Relaxed structures: Sn2Pb2S3Se

In Sn2Pb2S3Se, every Pb atom was replaced by Zn, Ge or Cd. Each began in the structure of Sn2Pb2S3Se, and the atoms and the lattice relaxed within its symmetry.

Sn2Pb2S3Se (Cm), relaxed in r2SCAN:
{"group": "Cm", "cell": {"a": 13.963, "b": 4.195, "c": 7.438, "beta": 100.66}, "sites": [["Pb", "2a", 0.1298, 0.5, 0.8564], ["Pb", "2a", 0.3785, 0.5, 0.6017], ["S", "2a", 0.0015, 0.5, 0.5102], ["S", "2a", 0.2402, 0.5, 0.2607], ["S", "2a", 0.2574, 0, 0.7761], ["Se", "2a", 0.4963, 0.5, 0.0204], ["Sn", "2a", 0.1273, 0, 0.3622], ["Sn", "2a", 0.369, 0, 0.1123]]}

Zn2Sn2S3Se (Cm), relaxed in r2SCAN (doubtful: it relaxed to a cell whose proportions differ from the given one's by over 8%):
{"group": "Cm", "cell": {"a": 17.931, "b": 3.83, "c": 6.637, "beta": 106.66}, "sites": [["S", "2a", 0.164, 0, 0.6707], ["S", "2a", 0.2939, 0.5, 0.1272], ["S", "2a", 0.4697, 0, 0.3744], ["Se", "2a", 0.474, 0.5, 0.8616], ["Sn", "2a", 0.1958, 0, 0.0848], ["Sn", "2a", 0.3793, 0, 0.6328], ["Zn", "2a", 0.0954, 0.5, 0.5801], ["Zn", "2a", 0.4279, 0.5, 0.1685]]}

Sn2Ge2S3Se (Cm), relaxed in PBEsol:
{"group": "Cm", "cell": {"a": 13.291, "b": 3.945, "c": 6.927, "beta": 100.26}, "sites": [["Ge", "2a", 0.1346, 0, 0.3773], ["Ge", "2a", 0.3846, 0, 0.1481], ["S", "2a", 0.2376, 0.5, 0.2548], ["S", "2a", 0.2437, 0, 0.7351], ["S", "2a", 0.4971, 0, 0.477], ["Se", "2a", 0.4889, 0.5, 0.0177], ["Sn", "2a", 0.1347, 0.5, 0.8761], ["Sn", "2a", 0.3788, 0.5, 0.6139]]}

Sn2Ge2S3Se (Cm), relaxed in r2SCAN (doubtful: it relaxed to a cell whose proportions differ from the given one's by over 8%):
{"group": "Cm", "cell": {"a": 14.517, "b": 3.948, "c": 6.873, "beta": 99.19}, "sites": [["Ge", "2a", 0.1455, 0, 0.3832], ["Ge", "2a", 0.3957, 0, 0.1476], ["S", "2a", 0.2304, 0.5, 0.2549], ["S", "2a", 0.2352, 0, 0.7303], ["S", "2a", 0.485, 0, 0.4785], ["Se", "2a", 0.4864, 0.5, 0.0117], ["Sn", "2a", 0.1388, 0.5, 0.8774], ["Sn", "2a", 0.3831, 0.5, 0.6164]]}

Cd2Sn2S3Se (Cm), unstable to distortion according to a learned potential, relaxed in PBEsol:
{"group": "Cm", "cell": {"a": 13.162, "b": 3.993, "c": 6.89, "beta": 99.55}, "sites": [["Cd", "2a", 0.1301, 0.5, 0.8624], ["Cd", "2a", 0.3742, 0.5, 0.6186], ["S", "2a", 0.2495, 0, 0.7528], ["S", "2a", 0.2501, 0.5, 0.2603], ["S", "2a", 0.494, 0, 0.512], ["Se", "2a", 0.0053, 0, 0.9811], ["Sn", "2a", 0.124, 0, 0.3835], ["Sn", "2a", 0.3729, 0, 0.1292]]}

Cd2Sn2S3Se (Cm), unstable to distortion according to a learned potential, relaxed in r2SCAN:
{"group": "Cm", "cell": {"a": 13.321, "b": 4.032, "c": 7.007, "beta": 99.56}, "sites": [["Cd", "2a", 0.1289, 0.5, 0.8644], ["Cd", "2a", 0.3755, 0.5, 0.6223], ["S", "2a", 0.2452, 0, 0.7469], ["S", "2a", 0.2529, 0.5, 0.2643], ["S", "2a", 0.4922, 0, 0.5046], ["Se", "2a", 0.0046, 0, 0.9749], ["Sn", "2a", 0.1264, 0, 0.3877], ["Sn", "2a", 0.3744, 0, 0.1349]]}

Cd2Sn2S3Se (Cm), held on the lattice of Sn2Pb2S3Se, relaxed in PBEsol:
{"group": "Cm", "cell": {"a": 13.766, "b": 4.15, "c": 7.193, "beta": 99.97}, "sites": [["Cd", "2a", 0.1155, 0.5, 0.8279], ["Cd", "2a", 0.4003, 0.5, 0.601], ["S", "2a", 0.2238, 0, 0.7745], ["S", "2a", 0.2619, 0.5, 0.3131], ["S", "2a", 0.4947, 0, 0.4955], ["Se", "2a", 0.4884, 0.5, 0.9671], ["Sn", "2a", 0.1439, 0, 0.402], ["Sn", "2a", 0.3717, 0, 0.1189]]}

Cd2Sn2S3Se (Cm), held on the lattice of Sn2Pb2S3Se, relaxed in r2SCAN:
{"group": "Cm", "cell": {"a": 13.978, "b": 4.203, "c": 7.342, "beta": 99.38}, "sites": [["Cd", "2a", 0.1151, 0.5, 0.8153], ["Cd", "2a", 0.4038, 0.5, 0.5947], ["S", "2a", 0.2233, 0, 0.7826], ["S", "2a", 0.2603, 0.5, 0.3293], ["S", "2a", 0.4947, 0, 0.5081], ["Se", "2a", 0.4799, 0.5, 0.9625], ["Sn", "2a", 0.1515, 0, 0.409], ["Sn", "2a", 0.3715, 0, 0.0984]]}
